Relaxed structures: NaTi2BiO6

In NaTi2BiO6, every Ti atom was replaced by Al or Sc. Each began in the structure of NaTi2BiO6, and the atoms and the lattice relaxed within its symmetry.

NaTi2BiO6 (R3), relaxed in TM (VASP):
{"group": "R3", "cell": {"a": 5.482, "c": 13.53}, "sites": [["Bi", "3a", 0, 0, 0.5032], ["Na", "3a", 0, 0, 0.0193], ["O", "9b", 0.0022, 0.4371, 0.5343], ["O", "9b", 0.0119, 0.5688, 0.0394], ["Ti", "3a", 0, 0, 0.2707], ["Ti", "3a", 0, 0, 0.7737]]}

NaAl2BiO6 (R3), relaxed in PBEsol (our DFT code):
{"group": "R3", "cell": {"a": 5.184, "c": 13.505}, "sites": [["Al", "3a", 0, 0, 0.2246], ["Al", "3a", 0, 0, 0.72], ["Bi", "3a", 0, 0, 0.5112], ["Na", "3a", 0, 0, 0.9912], ["O", "9b", 0.0557, 0.3367, 0.7959], ["O", "9b", 0.0955, 0.7492, 0.2923]]}

NaAl2BiO6 (R3), relaxed in r2SCAN+D3(BJ)-ATM (our DFT code):
{"group": "R3", "cell": {"a": 5.161, "c": 13.441}, "sites": [["Al", "3a", 0, 0, 0.2801], ["Al", "3a", 0, 0, 0.7751], ["Bi", "3a", 0, 0, 0.489], ["Na", "3a", 0, 0, 0.0077], ["O", "9b", 0.0031, 0.388, 0.5376], ["O", "9b", 0.0131, 0.5851, 0.0412]]}

NaAl2BiO6 (R3), relaxed in TM (VASP):
{"group": "R3", "cell": {"a": 5.202, "c": 13.321}, "sites": [["Al", "3a", 0, 0, 0.2794], ["Al", "3a", 0, 0, 0.7745], ["Bi", "3a", 0, 0, 0.4908], ["Na", "3a", 0, 0, 0.0243], ["O", "9b", 0.0025, 0.3954, 0.5349], ["O", "9b", 0.0118, 0.5789, 0.0382]]}

NaAl2BiO6 (R3), relaxed in LDA (CP2K):
{"group": "R3", "cell": {"a": 5.141, "c": 13.369}, "sites": [["Al", "3a", 0, 0, 0.281], ["Al", "3a", 0, 0, 0.7749], ["Bi", "3a", 0, 0, 0.4901], ["Na", "3a", 0, 0, 0.0085], ["O", "9b", 0.0048, 0.3935, 0.5378], ["O", "9b", 0.0115, 0.5842, 0.0402]]}

NaSc2BiO6 (R3), relaxed in r2SCAN+D3(BJ)-ATM (our DFT code):
{"group": "R3", "cell": {"a": 5.468, "c": 14.635}, "sites": [["Bi", "3a", 0, 0, 0.5201], ["Na", "3a", 0, 0, 0.0029], ["O", "9b", 0.0195, 0.3461, 0.793], ["O", "9b", 0.0772, 0.7164, 0.2873], ["Sc", "3a", 0, 0, 0.2231], ["Sc", "3a", 0, 0, 0.7249]]}

NaSc2BiO6 (R3), relaxed in TM (VASP):
{"group": "R3", "cell": {"a": 5.513, "c": 14.677}, "sites": [["Bi", "3a", 0, 0, 0.5196], ["Na", "3a", 0, 0, 0], ["O", "9b", 0.0233, 0.3485, 0.793], ["O", "9b", 0.0774, 0.7171, 0.2883], ["Sc", "3a", 0, 0, 0.2233], ["Sc", "3a", 0, 0, 0.7249]]}

NaSc2BiO6 (R3), relaxed in LDA (CP2K):
{"group": "R3", "cell": {"a": 5.429, "c": 14.497}, "sites": [["Bi", "3a", 0, 0, 0.4811], ["Na", "3a", 0, 0, 0.9984], ["O", "9b", 0.0119, 0.3189, 0.8742], ["O", "9b", 0.0243, 0.6128, 0.0444], ["Sc", "3a", 0, 0, 0.2762], ["Sc", "3a", 0, 0, 0.7768]]}

NaAl2BiO6 (R3), held on the lattice of NaTi2BiO6, relaxed in r2SCAN (our DFT code):
{"group": "R3", "cell": {"a": 5.462, "c": 13.645}, "sites": [["Al", "3a", 0, 0, 0.276], ["Al", "3a", 0, 0, 0.771], ["Bi", "3a", 0, 0, 0.4876], ["Na", "3a", 0, 0, 0.0096], ["O", "9b", 0.0157, 0.5805, 0.0436], ["O", "9b", 0.048, 0.3396, 0.8711]]}

NaAl2BiO6 (R3), held on the lattice of NaTi2BiO6, relaxed in PBEsol (our DFT code):
{"group": "R3", "cell": {"a": 5.446, "c": 13.569}, "sites": [["Al", "3a", 0, 0, 0.2271], ["Al", "3a", 0, 0, 0.7234], ["Bi", "3a", 0, 0, 0.512], ["Na", "3a", 0, 0, 0.9884], ["O", "9b", 0.0034, 0.3831, 0.4629], ["O", "9b", 0.1016, 0.7526, 0.2907]]}

NaAl2BiO6 (R3), held on the lattice of NaTi2BiO6, relaxed in r2SCAN+D3(BJ)-ATM (our DFT code):
{"group": "R3", "cell": {"a": 5.448, "c": 13.577}, "sites": [["Al", "3a", 0, 0, 0.2284], ["Al", "3a", 0, 0, 0.7237], ["Bi", "3a", 0, 0, 0.512], ["Na", "3a", 0, 0, 0.9899], ["O", "9b", 0.0052, 0.3818, 0.4625], ["O", "9b", 0.1014, 0.7523, 0.2901]]}

NaAl2BiO6 (R3), held on the lattice of NaTi2BiO6, relaxed in LDA (CP2K):
{"group": "R3", "cell": {"a": 5.405, "c": 13.387}, "sites": [["Al", "3a", 0, 0, 0.2778], ["Al", "3a", 0, 0, 0.7731], ["Bi", "3a", 0, 0, 0.4897], ["Na", "3a", 0, 0, 0.012], ["O", "9b", 0.0144, 0.581, 0.0414], ["O", "9b", 0.0539, 0.3345, 0.8705]]}
